Relaxed structures: Ti3Ta2Al2C3

One point defect at a time was put into Ti3Ta2Al2C3: Al-on-Ti antisite (6-fold site); Ti vacancy (3-fold site). The perfect cell has 40 atoms. Its lattice was held, and the atoms relaxed.

Ti3Ta2Al2C3 (R-3m), relaxed in r2SCAN:
{"group": "R-3m", "cell": {"a": 3.071, "c": 48.868}, "sites": [["Al", "6c", 0, 0, 0.4051], ["C", "3a", 0, 0, 0], ["C", "6c", 0, 0, 0.1403], ["Ta", "6c", 0, 0, 0.3076], ["Ti", "3b", 0, 0, 0.5], ["Ti", "6c", 0, 0, 0.2151]]}

Ti3Ta2Al2C3 (R-3m), relaxed in PBEsol:
{"group": "R-3m", "cell": {"a": 3.057, "c": 48.553}, "sites": [["Al", "6c", 0, 0, 0.4054], ["C", "3a", 0, 0, 0], ["C", "6c", 0, 0, 0.1404], ["Ta", "6c", 0, 0, 0.3076], ["Ti", "3b", 0, 0, 0.5], ["Ti", "6c", 0, 0, 0.215]]}

Ti3Ta2Al2C3 (R-3m), relaxed in r2SCAN+SOC:
{"group": "R-3m", "cell": {"a": 3.071, "c": 48.861}, "sites": [["Al", "6c", 0, 0, 0.4051], ["C", "3a", 0, 0, 0], ["C", "6c", 0, 0, 0.1403], ["Ta", "6c", 0, 0, 0.3076], ["Ti", "3b", 0, 0, 0.5], ["Ti", "6c", 0, 0, 0.2152]]}

A neutral Al-on-Ti antisite (6-fold site) in Ti3Ta2Al2C3 (R-3m), 40-atom cell, relaxed in r2SCAN:
{"group": "R-3m", "cell": {"a": 6.143, "c": 48.868}, "sites": [["Al", "3a", 0, 0, 0], ["Al", "6c", 0, 0, 0.0948], ["Al", "18h", 0.0001, 0.5001, 0.0948], ["C", "3b", 0, 0, 0.5], ["C", "6c", 0, 0, 0.3596], ["C", "9d", 0, 0.5, 0.5], ["C", "18h", 0.0007, 0.5003, 0.3597], ["Ta", "6c", 0, 0, 0.1924], ["Ta", "18h", 0.0001, 0.5, 0.8076], ["Ti", "6c", 0, 0, 0.2851], ["Ti", "9e", 0, 0.5, 0], ["Ti", "18h", 0.0021, 0.501, 0.7148]]}

A neutral Al-on-Ti antisite (6-fold site) in Ti3Ta2Al2C3 (R-3m), 40-atom cell, relaxed in PBEsol:
{"group": "R-3m", "cell": {"a": 6.115, "c": 48.553}, "sites": [["Al", "3b", 0, 0, 0.5], ["Al", "6c", 0, 0, 0.4055], ["Al", "18h", 0.0004, 0.5002, 0.5946], ["C", "3a", 0, 0, 0], ["C", "6c", 0, 0, 0.1405], ["C", "9e", 0, 0.5, 0], ["C", "18h", 0.001, 0.5005, 0.8597], ["Ta", "6c", 0, 0, 0.3076], ["Ta", "18h", 0.0001, 0.5001, 0.3076], ["Ti", "6c", 0, 0, 0.2148], ["Ti", "9d", 0, 0.5, 0.5], ["Ti", "18h", 0.002, 0.501, 0.2146]]}

A neutral Al-on-Ti antisite (6-fold site) in Ti3Ta2Al2C3 (R-3m), 40-atom cell, relaxed in r2SCAN+SOC:
{"group": "R-3m", "cell": {"a": 6.141, "c": 48.861}, "sites": [["Al", "3a", 0, 0, 0], ["Al", "6c", 0, 0, 0.0948], ["Al", "18h", 0.0002, 0.5001, 0.0949], ["C", "3b", 0, 0, 0.5], ["C", "6c", 0, 0, 0.3596], ["C", "9d", 0, 0.5, 0.5], ["C", "18h", 0.0007, 0.5003, 0.3597], ["Ta", "6c", 0, 0, 0.1924], ["Ta", "18h", 0.0001, 0.5, 0.8076], ["Ti", "6c", 0, 0, 0.285], ["Ti", "9e", 0, 0.5, 0], ["Ti", "18h", 0.002, 0.501, 0.7148]]}

A neutral Ti vacancy (3-fold site) in Ti3Ta2Al2C3 (R-3m), 40-atom cell, relaxed in r2SCAN:
{"group": "R3m", "cell": {"a": 6.143, "c": 48.868}, "sites": [["Al", "3a", 0, 0, 0.4052], ["Al", "3a", 0, 0, 0.5948], ["Al", "9b", 0.0004, 0.5002, 0.4052], ["Al", "9b", 0.1711, 0.3422, 0.9282], ["C", "3a", 0, 0, 0.0002], ["C", "3a", 0, 0, 0.1409], ["C", "3a", 0, 0, 0.86], ["C", "9b", 0.0002, 0.5001, 0.0001], ["C", "9b", 0.1669, 0.3338, 0.4734], ["C", "9b", 0.1718, 0.3435, 0.1925], ["Ta", "3a", 0, 0, 0.3081], ["Ta", "3a", 0, 0, 0.6924], ["Ta", "9b", 0.0002, 0.5001, 0.6925], ["Ta", "9b", 0.167, 0.334, 0.6412], ["Ti", "3a", 0, 0, 0.4996], ["Ti", "3a", 0, 0, 0.7853], ["Ti", "9b", 0.0016, 0.5008, 0.7846], ["Ti", "9b", 0.005, 0.5025, 0.2144], ["Ti", "9b", 0.1702, 0.3404, 0.8341]]}

A neutral Ti vacancy (3-fold site) in Ti3Ta2Al2C3 (R-3m), 40-atom cell, relaxed in PBEsol:
{"group": "R3m", "cell": {"a": 6.115, "c": 48.553}, "sites": [["Al", "3a", 0, 0, 0.0945], ["Al", "3a", 0, 0, 0.9054], ["Al", "9b", 0.0004, 0.5002, 0.9054], ["Al", "9b", 0.1709, 0.3418, 0.4279], ["C", "3a", 0, 0, 0.3598], ["C", "3a", 0, 0, 0.5001], ["C", "3a", 0, 0, 0.6409], ["C", "9b", 0.0002, 0.5001, 0.5001], ["C", "9b", 0.1667, 0.3334, 0.9737], ["C", "9b", 0.1703, 0.3405, 0.6928], ["Ta", "3a", 0, 0, 0.1923], ["Ta", "3a", 0, 0, 0.8079], ["Ta", "9b", 0.0001, 0.5001, 0.1924], ["Ta", "9b", 0.1669, 0.3338, 0.1411], ["Ti", "3a", 0, 0, 0.2854], ["Ti", "3a", 0, 0, 0.9995], ["Ti", "9b", 0.0019, 0.5009, 0.2848], ["Ti", "9b", 0.0045, 0.5023, 0.7143], ["Ti", "9b", 0.1697, 0.3394, 0.334]]}

A neutral Ti vacancy (3-fold site) in Ti3Ta2Al2C3 (R-3m), 40-atom cell, relaxed in r2SCAN+SOC:
{"group": "R3m", "cell": {"a": 6.141, "c": 48.861}, "sites": [["Al", "3a", 0, 0, 0.4052], ["Al", "3a", 0, 0, 0.5948], ["Al", "9b", 0.0086, 0.5043, 0.4051], ["Al", "9b", 0.1669, 0.3337, 0.9281], ["C", "3a", 0, 0, 0.14], ["C", "3a", 0, 0, 0.8592], ["C", "3a", 0, 0, 0.9998], ["C", "9b", 0.0004, 0.5002, 0.86], ["C", "9b", 0.0101, 0.5051, 0.1408], ["C", "9b", 0.1667, 0.3335, 0.3332], ["Ta", "3a", 0, 0, 0.3076], ["Ta", "3a", 0, 0, 0.6919], ["Ta", "9b", 0.0007, 0.5003, 0.6921], ["Ta", "9b", 0.1668, 0.3335, 0.6408], ["Ti", "3a", 0, 0, 0.2148], ["Ti", "3a", 0, 0, 0.5004], ["Ti", "9b", 0.0071, 0.5035, 0.4992], ["Ti", "9b", 0.1674, 0.3349, 0.5487], ["Ti", "9b", 0.1692, 0.3383, 0.1189]]}
